Relaxed structures: Ag2BiAlS4

In Ag2BiAlS4, one Ag atom in 8 was replaced by Pt, Hg or Pb. All runs used one cell of 32 atoms, in which the atoms and the lattice relaxed.

Ag2BiAlS4 (Pmn21), relaxed in SOGGA (VASP):
{"group": "Pmn2_1", "cell": {"a": 8.816, "b": 6.563, "c": 6.279}, "sites": [["Ag", "4b", 0.2482, 0.8033, 0.4961], ["Al", "2a", 0, 0.6658, 0.9933], ["Bi", "2a", 0, 0.286, 0.4673], ["S", "2a", 0, 0.338, 0.884], ["S", "2a", 0, 0.6683, 0.358], ["S", "4b", 0.2077, 0.8287, 0.8851]]}

Ag2BiAlS4 (Pmn21), relaxed in r2SCAN+SOC (our DFT code):
{"group": "Pmn2_1", "cell": {"a": 8.933, "b": 6.716, "c": 6.376}, "sites": [["Ag", "4b", 0.2478, 0.8096, 0.4943], ["Al", "2a", 0, 0.6648, 0.9927], ["Bi", "2a", 0, 0.2904, 0.4727], ["S", "2a", 0, 0.3437, 0.8828], ["S", "2a", 0, 0.6618, 0.3532], ["S", "4b", 0.2059, 0.8226, 0.8874]]}

Pt substituting for Ag in Ag2BiAlS4 (Pmn21), 1 in 8, relaxed in r2SCAN (our DFT code) (doubtful: the cells may differ in a second way, such as a distortion that only some of them made, so their differences needn't come from the stated change):
32
Lattice="0.093 6.7158 6.4541 -0.2278 -7.0154 6.7665 8.1232 0.0619 6.5061" pbc="T T T"
Ag 2.094 1.158 3.356
Bi 0.478 -2.501 3.792
S 3.072 -0.791 4.636
Pt 1.595 -1.766 6.185
Ag 5.926 -1.367 6.549
Bi 3.903 2.269 6.786
S 1.237 0.556 7.131
S 6.26 1.171 7.205
S 1.564 -5.849 7.621
S 3.926 -2.026 7.955
Ag 1.693 0.586 9.5
Ag 5.881 0.947 9.755
Al 4.417 4.569 9.756
S 3.856 2.436 10.08
Bi 0.336 -2.579 10.204
Al 4.255 -2.243 10.174
S 6.363 5.573 10.442
S 6.26 -1.34 10.73
S 7.961 2.108 10.702
S 3.896 -4.345 10.929
S 2.827 -0.829 11.147
Bi 3.364 2.603 12.873
Ag 1.6 -1.75 13.037
Al 7.761 2.066 12.977
Al 7.873 -4.77 13.286
Ag 5.977 -1.1 13.257
S 5.772 1.334 13.757
S 8.131 4.123 13.783
S 7.969 -2.592 13.967
S 3.963 -2.237 14.281
Ag 5.85 0.998 16.253
S 7.993 1.886 17.466

Pt substituting for Ag in Ag2BiAlS4 (Pmn21), 1 in 8, relaxed in PBEsol (our DFT code) (doubtful: the cells may differ in a second way, such as a distortion that only some of them made, so their differences needn't come from the stated change):
32
Lattice="0.049 6.6203 6.3879 -0.2765 -6.9172 6.7009 7.9341 0.0651 6.3825" pbc="T T T"
Ag 1.944 1.091 3.329
Bi 0.534 -2.396 3.79
S 3.032 -0.744 4.62
Pt 1.644 -1.787 6.21
Ag 5.775 -1.369 6.368
Bi 3.682 2.327 6.713
S 1.302 0.538 7.12
S 6.009 1.122 7.059
S -0.159 -2.589 7.429
S 1.431 -5.855 7.566
S 3.806 -2.058 7.711
Ag 1.441 0.676 9.504
Ag 5.66 1.009 9.557
Al 4.309 4.564 9.606
S 3.625 2.436 9.81
Al 4.081 -2.219 9.968
Bi 0.378 -2.61 10.165
S 6.265 5.527 10.306
S 6.058 -1.254 10.494
S 7.694 2.011 10.588
S 3.654 -4.301 10.731
S 2.665 -0.797 10.997
Bi 3.216 2.381 12.635
Ag 1.535 -1.734 12.941
Al 7.581 1.997 12.865
Ag 5.867 -1.133 12.951
Al 7.588 -4.696 13.123
S 7.901 4.11 13.601
S 5.623 1.225 13.658
S 3.863 -2.055 14.075
Ag 5.576 0.985 16.115
S 7.644 1.935 17.238

Pt substituting for Ag in Ag2BiAlS4 (Pmn21), 1 in 8, relaxed in SOGGA (VASP) (doubtful: the cells may differ in a second way, such as a distortion that only some of them made, so their differences needn't come from the stated change):
32
Lattice="0.0686 6.5489 6.3419 -0.2772 -6.8903 6.7018 7.8417 0.0564 6.3706" pbc="T T T"
Ag 1.892 0.939 3.333
Bi 0.617 -2.403 3.781
S 3.075 -0.735 4.688
Pt 1.651 -1.803 6.22
Ag 5.705 -1.39 6.336
Bi 3.577 2.352 6.7
S 5.884 1.108 7.012
S 1.292 0.496 7.106
S 0 3.997 7.19
S -0.161 -2.574 7.429
S 1.384 -5.832 7.585
S 3.767 -2.102 7.695
Ag 1.377 0.571 9.479
Ag 5.559 0.977 9.502
Al 4.325 4.529 9.56
S 3.541 2.428 9.714
Al 4.061 -2.222 9.948
Bi 0.484 -2.673 10.138
S 6.041 -1.262 10.429
S 7.59 1.964 10.547
S 3.547 -4.281 10.703
S 7.477 -4.654 10.84
S 2.697 -0.756 11.004
Bi 3.182 2.268 12.556
Al 7.493 1.95 12.818
Ag 1.529 -1.742 12.884
Ag 5.824 -1.139 12.859
Al 7.463 -4.676 13.106
S 5.552 1.186 13.64
S 3.849 -2.013 14.048
Ag 5.485 0.904 16.089
S 6.012 -1.435 16.965

Pt substituting for Ag in Ag2BiAlS4 (Pmn21), 1 in 8, relaxed in r2SCAN+SOC (our DFT code) (doubtful: the cells may differ in a second way, such as a distortion that only some of them made, so their differences needn't come from the stated change):
32
Lattice="0.0957 6.686 6.4344 -0.2511 -7.0062 6.7689 8.1557 0.0654 6.4853" pbc="T T T"
Ag 2.103 1.143 3.352
Bi 0.469 -2.488 3.812
S 3.097 -0.779 4.654
Pt 1.615 -1.769 6.197
Ag 5.962 -1.365 6.582
Bi 3.918 2.276 6.74
S 1.223 0.523 7.121
S 6.275 1.184 7.183
S 0.033 4.036 7.231
S 1.514 -5.869 7.628
S 3.919 -2.02 7.921
Ag 1.693 0.548 9.484
Ag 5.883 0.939 9.736
Al 4.427 4.553 9.734
S 3.862 2.423 10.048
Al 4.247 -2.232 10.143
Bi 0.29 -2.59 10.224
S 6.371 5.551 10.432
S 6.261 -1.344 10.708
S 7.986 2.074 10.656
S 3.891 -4.342 10.88
S 2.875 -0.794 11.153
Bi 3.339 2.548 12.831
Al 7.79 2.044 12.933
Ag 1.585 -1.753 12.981
Ag 5.99 -1.109 13.24
Al 7.875 -4.767 13.262
S 5.808 1.324 13.732
S 7.997 -2.586 13.933
S 3.962 -2.227 14.259
Ag 5.872 0.975 16.223
S 8.018 1.858 17.423

Hg substituting for Ag in Ag2BiAlS4 (Pmn21), 1 in 8, relaxed in r2SCAN (our DFT code):
32
Lattice="0.0256 6.6227 6.336 -0.0622 -6.7821 6.5036 8.937 -0.0251 6.3936" pbc="T T T"
Ag 2.298 1.287 3.15
S 2.649 -1.206 3.839
S 0.021 2.009 4.119
Hg 1.93 -1.254 6.256
Al -0.024 -4.474 6.524
Ag 6.542 -1.281 6.546
Bi 4.586 1.886 6.472
S 7.125 1.206 7.105
S 1.823 -5.547 7.168
S 1.871 1.183 7.151
S 4.353 -2.324 7.357
Ag 6.687 1.16 9.6
Al 4.561 4.346 9.606
Al 4.4 -2.337 9.66
Ag 2.156 1.125 9.674
Bi 8.779 -2.06 9.856
Bi -0.02 -2.196 10.264
S 6.252 -1.285 10.349
S 4.457 2.199 10.313
S 6.355 5.43 10.319
S 4.469 -4.487 10.374
S 2.611 -1.281 10.418
Al 8.928 2.139 12.787
Ag 6.712 -1.357 12.873
Bi 4.459 1.79 12.915
Ag 2.299 -1.427 12.988
S 8.94 4.337 13.282
S 7.077 1.127 13.511
S 4.513 -2.427 13.807
S 8.89 -2.395 13.76
Ag 6.747 1.041 16.008
S 8.895 2.082 16.977

Hg substituting for Ag in Ag2BiAlS4 (Pmn21), 1 in 8, relaxed in PBEsol (our DFT code):
32
Lattice="0.0397 6.5624 6.3041 -0.0599 -6.7157 6.4658 8.8059 -0.0136 6.3701" pbc="T T T"
Ag 2.241 1.281 3.173
S 2.564 -1.153 3.878
Hg 2.071 -1.319 6.355
Ag 6.522 -1.269 6.445
Al -0.011 -4.462 6.484
Bi 4.511 1.919 6.465
S 1.88 1.134 7.134
S 7.021 1.153 7.096
S 1.822 -5.531 7.19
S 4.365 -2.283 7.297
Ag 6.606 1.18 9.539
Al 4.478 4.362 9.525
Al 4.336 -2.287 9.608
Ag 2.176 1.174 9.602
Bi 8.686 -2.075 9.873
S 4.41 2.201 10.196
S 4.375 -4.436 10.316
S 2.543 -1.209 10.336
S 6.167 -1.21 10.299
S 6.261 5.457 10.266
S 8.811 1.937 10.494
Ag 2.202 -1.405 12.825
Ag 6.596 -1.342 12.762
Bi 4.418 1.746 12.798
Al 8.802 2.112 12.764
S 8.824 4.294 13.349
S 6.971 1.065 13.5
S 8.744 -2.346 13.626
S 4.415 -2.299 13.694
Ag 6.621 1.113 15.946
Bi 8.769 -2.202 16.534
S 8.791 1.978 16.882

Hg substituting for Ag in Ag2BiAlS4 (Pmn21), 1 in 8, relaxed in SOGGA (VASP):
32
Lattice="0.045 6.459 6.2321 -0.0596 -6.631 6.4141 8.8414 -0.0205 6.3124" pbc="T T T"
Ag 2.245 1.262 3.13
S 2.575 -1.16 3.831
S 0.011 1.919 4.059
Hg 2.094 -1.329 6.306
Al -0.011 -4.378 6.425
Ag 6.533 -1.294 6.399
Bi 4.54 1.821 6.419
S 7.066 1.128 7.011
S 1.824 -5.448 7.109
S 1.897 1.131 7.054
S 4.38 -2.298 7.215
Ag 6.647 1.165 9.437
Al 4.504 4.27 9.424
Al 4.344 -2.295 9.519
Ag 2.169 1.164 9.513
Bi 8.71 -1.966 9.818
S 4.431 2.113 10.088
S 4.391 -4.434 10.229
S 2.551 -1.212 10.235
S 6.165 -1.206 10.206
S 6.284 5.365 10.159
Ag 6.634 -1.357 12.644
Al 8.847 2.081 12.638
Ag 2.232 -1.428 12.716
Bi 4.442 1.62 12.674
S 8.866 4.256 13.227
S 7.01 1.049 13.362
S 4.447 -2.303 13.547
S 8.78 -2.288 13.543
Ag 6.669 1.096 15.797
Bi 8.805 -2.155 16.419
S 8.829 1.976 16.698

Hg substituting for Ag in Ag2BiAlS4 (Pmn21), 1 in 8, relaxed in r2SCAN+SOC (our DFT code):
32
Lattice="0.0486 6.6613 6.3815 -0.0464 -6.7106 6.4341 8.9967 0.0345 6.4094" pbc="T T T"
Ag 2.32 1.315 3.192
S 2.647 -1.182 3.894
S 0.027 2.035 4.118
Al -0.002 -4.426 6.435
Hg 2.093 -1.223 6.355
Ag 6.624 -1.202 6.506
Bi 4.624 1.957 6.55
S 1.835 -5.483 7.139
S 7.185 1.265 7.126
S 1.887 1.22 7.155
S 4.427 -2.248 7.353
Ag 6.758 1.263 9.624
Al 4.454 -2.245 9.666
Ag 2.234 1.242 9.673
Al 4.58 4.433 9.664
Bi 8.86 -1.958 9.759
Bi -0.005 -2.072 10.135
S 6.305 -1.195 10.335
S 4.516 2.274 10.344
S 6.384 5.513 10.348
S 4.505 -4.399 10.366
S 2.65 -1.189 10.377
Al 9 2.222 12.795
Ag 2.326 -1.298 12.925
Ag 6.741 -1.229 12.857
Bi 4.515 1.885 12.952
S 9.02 4.419 13.33
S 7.144 1.228 13.533
S 8.969 -2.268 13.624
S 4.539 -2.272 13.792
Ag 6.814 1.222 16.034
S 9.002 2.188 16.955

Hg substituting for Ag in Ag2BiAlS4 (Pmn21), 1 in 8, relaxed in HSE06 (our DFT code):
32
Lattice="0.0382 6.7413 6.3604 -0.0565 -6.8667 6.49 8.919 -0.0022 6.4119" pbc="T T T"
Ag 2.311 1.283 3.17
S 2.633 -1.22 3.869
S 0.019 2.042 4.139
Hg 1.949 -1.228 6.295
Al -0.014 -4.523 6.507
Ag 6.574 -1.236 6.541
Bi 4.579 2.028 6.514
S 7.09 1.279 7.112
S 1.829 -5.604 7.163
S 1.867 1.196 7.15
S -0.021 -2.411 7.33
S 4.355 -2.322 7.365
Ag 6.668 1.175 9.625
Al 4.558 4.458 9.646
Al 4.403 -2.337 9.674
Ag 2.196 1.148 9.683
Bi 8.782 -2.14 9.881
Bi -0.011 -2.268 10.267
S 6.27 -1.294 10.333
S 4.462 2.306 10.35
S 6.367 5.53 10.34
S 4.464 -4.484 10.406
S 2.602 -1.282 10.404
Al 8.907 2.194 12.823
Ag 6.736 -1.304 12.868
Bi 4.456 1.936 12.945
Ag 2.275 -1.374 12.966
S 8.933 4.392 13.331
S 7.046 1.185 13.531
S 4.51 -2.393 13.829
Ag 6.722 1.081 16.04
S 8.891 2.136 17.005

Pb substituting for Ag in Ag2BiAlS4 (Pmn21), 1 in 8, relaxed in r2SCAN (our DFT code):
32
Lattice="0.0169 6.6195 6.2345 -0.0263 -6.8646 6.4965 9.0707 -0.0968 6.3571" pbc="T T T"
Ag 2.252 1.188 3.124
S 2.659 -1.234 3.965
Ag 6.922 -1.317 6.38
Bi 4.609 1.881 6.474
Pb 2.301 -1.45 6.771
S 7.189 1.146 7.013
S 1.874 1.281 7.049
S 0.066 4.39 7.022
S 1.9 -5.484 7.121
S 4.96 -2.662 7.355
Ag 6.823 1.061 9.513
Al 4.511 4.32 9.495
Al 4.615 -2.507 9.615
Ag 2.242 1.103 9.592
Bi 8.982 -2.197 9.978
S 2.687 -1.444 10.034
S 6.376 5.375 10.126
S 4.551 2.142 10.16
S 6.385 -1.356 10.325
S 4.532 -4.639 10.378
S 9.043 2.019 10.427
Ag 2.171 -1.346 12.583
Bi 4.698 1.54 12.735
Al 9.047 2.145 12.703
Al 9.025 -4.664 12.849
Ag 6.572 -1.54 12.854
S 7.262 0.966 13.381
S 8.793 -2.532 13.575
S 4.372 -2.496 13.691
Ag 6.795 0.957 15.865
Bi 8.943 -2.309 16.429
S 9.034 1.884 16.8

Pb substituting for Ag in Ag2BiAlS4 (Pmn21), 1 in 8, relaxed in PBEsol (our DFT code):
32
Lattice="0.0281 6.5225 6.1725 -0.0182 -6.7743 6.4428 8.9738 -0.0978 6.3131" pbc="T T T"
Ag 2.234 1.208 3.115
S 2.588 -1.166 3.969
Ag 6.914 -1.374 6.278
Bi 4.57 1.884 6.45
Pb 2.285 -1.499 6.747
S 7.112 1.043 6.978
S 1.899 1.225 6.981
S 0.117 4.337 6.979
S 1.92 -5.442 7.095
S 4.948 -2.612 7.266
Ag 6.748 1.096 9.428
Al 4.446 4.292 9.404
Al 4.583 -2.465 9.522
Ag 2.237 1.09 9.469
Bi 8.9 -2.2 9.945
S 2.643 -1.402 9.949
S 4.495 2.102 10.025
S 6.301 5.356 10.051
S 6.327 -1.281 10.244
S 4.482 -4.594 10.284
S 8.952 1.947 10.328
Ag 2.169 -1.339 12.447
Bi 4.668 1.474 12.603
Al 8.967 2.095 12.603
Ag 6.5 -1.525 12.713
Al 8.934 -4.644 12.763
S 7.205 0.903 13.315
S 8.655 -2.511 13.472
S 4.313 -2.377 13.551
Ag 6.729 0.98 15.743
Bi 8.852 -2.274 16.312
S 8.969 1.766 16.653

Pb substituting for Ag in Ag2BiAlS4 (Pmn21), 1 in 8, relaxed in r2SCAN+SOC (our DFT code):
32
Lattice="0.036 6.6426 6.2672 -0.0122 -6.7958 6.432 9.1449 -0.0474 6.3652" pbc="T T T"
Ag 2.307 1.227 3.139
S 2.688 -1.199 3.989
Ag 6.976 -1.244 6.352
Bi 4.656 1.923 6.521
Pb 2.326 -1.423 6.77
S 0.089 4.406 6.926
S 7.25 1.191 7.03
S 1.907 -5.414 7.079
S 1.886 1.293 7.052
S 5.031 -2.57 7.35
Ag 6.878 1.152 9.53
Al 4.674 -2.415 9.609
Ag 2.294 1.179 9.6
Al 4.558 4.378 9.553
Bi 9.048 -2.091 9.843
S 2.743 -1.37 10.025
S 6.436 5.432 10.134
S 4.604 2.196 10.198
S 6.447 -1.274 10.324
S 4.595 -4.556 10.352
S 9.134 2.041 10.405
Ag 2.269 -1.228 12.57
Al 9.139 2.19 12.674
Al 9.108 -4.558 12.79
Ag 6.619 -1.437 12.847
Bi 4.766 1.647 12.788
S 7.34 1.052 13.389
S 8.868 -2.421 13.496
S 4.42 -2.384 13.678
Ag 6.896 1.107 15.881
Bi 9.037 -2.184 16.349
S 9.146 1.992 16.778

Pb substituting for Ag in Ag2BiAlS4 (Pmn21), 1 in 8, relaxed in HSE06 (our DFT code):
32
Lattice="0.0118 6.7606 6.2611 -0.029 -6.963 6.4733 9.0341 -0.0767 6.3533" pbc="T T T"
Ag 2.253 1.183 3.144
S 2.658 -1.261 3.952
Ag 6.868 -1.275 6.399
Bi 4.58 2.032 6.5
Pb 2.269 -1.393 6.765
S 7.132 1.205 6.998
S 1.855 1.349 7.047
S 0.039 4.459 6.994
S 1.881 -5.594 7.109
S 4.891 -2.685 7.339
Ag 6.76 1.069 9.504
Al 4.511 4.446 9.512
Al 4.584 -2.512 9.609
Ag 2.248 1.145 9.585
Bi 8.957 -2.267 9.953
S 2.669 -1.426 10.013
S 6.378 5.493 10.144
S 4.537 2.261 10.178
S 6.383 -1.377 10.282
S 4.505 -4.641 10.388
S 8.981 2.06 10.436
Ag 2.15 -1.314 12.584
Bi 4.653 1.679 12.74
Al 8.984 2.225 12.709
Al 8.989 -4.714 12.837
Ag 6.633 -1.467 12.814
S 7.191 1.051 13.395
S 8.787 -2.585 13.591
S 4.402 -2.463 13.681
Ag 6.743 1.008 15.901
Bi 8.905 -2.381 16.443
S 8.994 1.978 16.815
